Crystal record: InNbF6 (Fm-3m)

The starting structure is a calculated one from the Alexandria database (agm002389726).

VASP relaxed the cell in HSE06, with PBE PAW potentials (F, Nb_sv, In_d), a 520 eV cutoff, Gaussian smearing of 0.02 eV, 25% exact exchange screened at 0.2 1/Å, and energies, forces and stresses corrected to twice the k-points along each axis by r2SCAN's change. That geometry also served for LAK (VASP). A copy was also relaxed with r2SCAN (VASP) and the machine-learned potential PET-MAD-S 1.6.

Computing times, on virtual CPUs of a shared Intel Xeon server
Method | k-points | One run
HSE06 (VASP) | 3×3×3 | 5.2 min on 6 CPUs
r2SCAN (VASP) | 5×5×5 | 5.1 min on 1 CPU
LAK (VASP) | 5×5×5 | 12 min on 1 CPU
rMGGAC (VASP) | 5×5×5 | 29 min on 2 CPUs
DD-r2SCANH (VASP) | 3×3×3 | 4.1 min on 6 CPUs
HSE06+BSE (VASP) | 5×5×5 | 12 min on 16 CPUs
PET-MAD-S 1.6 | n/a | under 1 s on 1 CPU
One run is the wall time to compute the 8-atom cell from scratch, at fixed geometry with those k-points, plus any analysis of its bands, orbitals and charges, which differs between methods. One run of DD-r2SCANH (VASP) leaves out the run for its permittivity. Semilocal runs correct the energies, forces and stresses of HSE06 (VASP) for a coarse k-mesh, and a single run's time leaves them out. The time of a method with +BSE in its name includes its semilocal bands and screening, but not the run whose gap it borrows.

The HSE06 k-mesh is coarse, which can put its gap about 0.05 eV off.

Band gap (eV): HSE06 gives 4.23, r2SCAN gives 2.97, LAK gives 3.39
Formation energy (eV/atom): HSE06 gives −2.954, r2SCAN gives −3.008, PET-MAD-S 1.6 gives −2.996
Volume per atom (Å³): HSE06 gives 26.14, r2SCAN gives 25.26, PET-MAD-S 1.6 gives 25.94
Harmonic-mean hole mass (m_e): r2SCAN gives 1.14
Highest TO phonon at Γ (cm⁻¹): PET-MAD-S 1.6 gives 666

In HSE06 the gap is direct. The hybrid DD-r2SCANH in the program VASP disagrees on the band gap, giving 6.69 eV. Excitons were added by the Bethe-Salpeter equation (HSE06+BSE, in VASP), on PBEsol bands moved rigidly to the gap of HSE06. In tests, such excitons' binding energies lay up to 35% above those of published calculations. The ions are held still. In a polar crystal their screening weakens the real binding, at times severalfold if it is well under 1 eV. In HSE06+BSE, the lowest direct exciton's binding energy is 1.78 eV. The binding energy counts from the smallest direct gap, and that exciton is dark or weak.

At 0 K, PBEsol in the program VASP finds it unstable, with imaginary vibration at the zone centre (down to 31i cm⁻¹).

The crystal is cubic, Fm-3m (No. 225), with a = 9.423 Å. Its sites are F 24e (0, 0, 0.299); Nb 4b (0, 0, 1/2); In 4a (0, 0, 0). Nb has 6 F at 1.90 Å; In has 6 F at 2.81 Å.